CsK3Ag2SbBi (Pm)

This crystal was modelled from K4Ag2SbBi (Amm2; itself made from K2AgBi by substitution) by replacing 25% of the K by Cs in an ordered pattern.

We optimised the atoms and lattice with plane-wave PBE in GPAW, keeping the symmetry. We then ran the hybrid HSE06 (VASP) on the result. For comparison we relaxed it with the machine-learned potential PET-MAD-S 1.6.

Computing times, on virtual CPUs of a shared server
Method | k-points | One run
PBE (GPAW) | 4×4×4 | 3.2 min on 4 CPUs
r2SCAN+rVV10 (VASP) | 4×4×4 | not given
HSE06 (VASP) | 2×2×2 | not given
PET-MAD-S 1.6 | n/a | under 1 s on 1 CPU
One run is the wall time to compute the 8-atom cell from scratch, at fixed geometry with those k-points, plus any analysis of its bands, orbitals and charges, which differs between methods.

Spin-orbit coupling is left out of the properties listed below, though the crystal holds Bi.

The crystal is monoclinic (Pm). Its primitive cell in JSON:
{"lattice_angstrom": [[6.5623, 0.0, 0.0], [0.0, 5.6935, 4.4513], [0.0, -5.3629, 4.0196]], "species": ["Cs", "K", "K", "K", "Ag", "Ag", "Sb", "Bi"], "fractional": [[0.5, 0.6702, 0.0353], [0.0, 0.3285, 0.9605], [0.5, 0.9983, 0.6846], [0.0, 0.9963, 0.3183], [0.241, 0.504, 0.498], [0.759, 0.504, 0.498], [0.0, 0.7734, 0.7483], [0.5, 0.2252, 0.2569]]}

At 0 K, PET-MAD-S 1.6 finds no imaginary vibration in a supercell of 64 atoms. Its PBE energy of mixing from K4Ag2SbBi and Cs4Ag2SbBi in the Amm2 structure is +13 meV/atom.

Property | Method and value
Band gap (eV) | PBE gives 0.87, HSE06 gives 1.37
Formation energy (eV/atom) | PBE gives −0.369, PET-MAD-S 1.6 gives −0.460
Volume per atom (Å³) | PBE gives 38.35, PET-MAD-S 1.6 gives 37.14
Bulk modulus (GPa) | PET-MAD-S 1.6 gives 17
Harmonic-mean electron mass (m_e) | PBE gives 0.213

In PBE the gap is indirect; the valence edge is mainly Bi p and Sb p.